Relaxed structures: HfZrO4

Films of HfZrO4 with (100) faces were cut to different thicknesses. Each has the bulk's composition, and bare surfaces. Indices refer to the conventional cell of the ordered crystal (P21). The in-plane lattice was held at the bulk's, and all atoms relaxed.

The (100) surface of HfZrO4 (P21), 5.0 Å film, relaxed in PBEsol (VASP):
12
Lattice="5.0466 0 0 0 5.2318 0 0 0 17.346" pbc="T T F"
O 3.009 3.504 6.579
O 0.463 4.393 6.583
Zr 1.405 3 7.567
Hf 3.931 4.865 7.652
O 2.597 1.215 8.234
O 0.07 1.37 8.255
O 2.593 3.862 9.091
O 0.074 4.016 9.112
Hf 1.408 0.367 9.694
Zr 3.929 2.231 9.779
O 2.987 0.838 10.764
O 0.486 1.727 10.767
